Relaxed structures: HfWVC3

Films of HfWVC3 with (11-20) faces were cut to different thicknesses. Each has the bulk's composition, and bare surfaces. The in-plane lattice was held at the bulk's, and all atoms relaxed.

The (11-20) surface of HfWVC3 (P3m1), 4.7 Å film, relaxed in PBE:
18
Lattice="7.5406 0 0 0 5.4128 0 0 0 16.1275" pbc="T T F"
C 2.381 0.798 6.452
Hf 3.742 2.705 6.511
C 7.519 2.717 6.497
C 5.265 4.647 6.53
W 1.176 4.417 6.728
V 6.345 0.945 6.83
W 1.233 1.74 8.064
C 5.05 1.919 8.064
C 2.483 3.533 8.064
V 6.213 3.7 8.064
C 0.006 5.368 8.064
Hf 3.794 5.411 8.064
V 6.345 0.945 9.298
W 1.176 4.417 9.4
Hf 3.742 2.705 9.617
C 7.519 2.717 9.63
C 5.265 4.647 9.598
C 2.381 0.798 9.676

The (11-20) surface of HfWVC3 (P3m1), 6.3 Å film, relaxed in PBE:
24
Lattice="7.5406 0 0 0 5.4128 0 0 0 17.6912" pbc="T T F"
C 2.336 0.782 6.453
Hf 3.816 2.727 6.471
C 7.515 2.741 6.54
C 5.234 4.58 6.544
W 1.166 4.484 6.816
V 6.348 0.915 6.856
W 1.23 1.791 7.917
V 6.264 3.624 7.917
Hf 3.799 0.006 8.015
C 5.095 1.857 7.986
C 2.487 3.557 8.005
C 7.494 0 8.127
C 7.494 2.706 9.564
C 2.487 0.851 9.686
Hf 3.799 2.712 9.677
C 5.095 4.563 9.705
V 6.264 0.918 9.774
W 1.23 4.497 9.774
V 6.348 3.621 10.835
W 1.166 1.778 10.876
C 5.234 1.874 11.147
Hf 3.816 0.02 11.221
C 7.515 0.034 11.151
C 2.336 3.489 11.238

The (11-20) surface of HfWVC3 (P3m1), 7.8 Å film, relaxed in PBE:
30
Lattice="7.5406 0 0 0 5.4128 0 0 0 19.255" pbc="T T F"
C 2.371 0.797 6.436
Hf 3.748 2.714 6.469
C 7.491 2.736 6.465
C 5.222 4.563 6.551
V 6.396 1.032 6.813
W 1.157 4.463 6.771
W 1.2 1.776 7.914
V 6.199 3.737 7.918
Hf 3.793 0.016 8.014
C 5.128 1.868 7.986
C 2.466 3.557 8.027
C 7.516 5.389 8.104
C 2.44 0.864 9.627
V 6.46 0.875 9.627
C 7.538 2.641 9.627
Hf 3.815 2.701 9.627
W 1.187 4.294 9.627
C 5.15 4.521 9.627
Hf 3.793 0.016 11.24
C 2.466 3.557 11.228
C 7.516 5.389 11.151
W 1.2 1.776 11.341
C 5.128 1.868 11.269
V 6.199 3.737 11.337
V 6.396 1.032 12.442
W 1.157 4.463 12.484
C 5.222 4.563 12.704
C 2.371 0.797 12.818
Hf 3.748 2.714 12.786
C 7.491 2.736 12.79

The (11-20) surface of HfWVC3 (P3m1), 9.4 Å film, relaxed in PBE:
36
Lattice="7.5406 0 0 0 5.4128 0 0 0 20.8187" pbc="T T F"
C 2.338 0.741 6.385
Hf 3.669 2.747 6.424
C 0.037 2.729 6.478
C 5.184 4.512 6.493
V 6.45 1.069 6.808
W 1.181 4.508 6.772
V 6.179 3.733 7.834
C 5.089 1.89 7.89
Hf 3.801 0.037 7.963
C 2.476 3.576 8.03
C 7.488 5.399 8.101
W 1.117 1.836 8.152
C 2.451 0.863 9.637
Hf 3.856 2.694 9.607
W 1.23 4.451 9.592
C 5.173 4.503 9.598
V 6.406 0.769 9.739
C 7.513 2.658 9.656
V 6.406 3.475 11.079
W 1.23 1.745 11.227
C 5.173 1.797 11.221
C 2.451 3.57 11.182
Hf 3.856 5.4 11.212
C 7.513 5.365 11.163
C 7.488 2.692 12.717
W 1.117 4.542 12.666
C 2.476 0.87 12.788
Hf 3.801 2.744 12.856
C 5.089 4.596 12.929
V 6.179 1.027 12.984
W 1.181 1.801 14.047
V 6.45 3.776 14.01
C 0.037 0.023 14.341
C 5.184 1.806 14.326
Hf 3.669 0.041 14.395
C 2.338 3.447 14.434
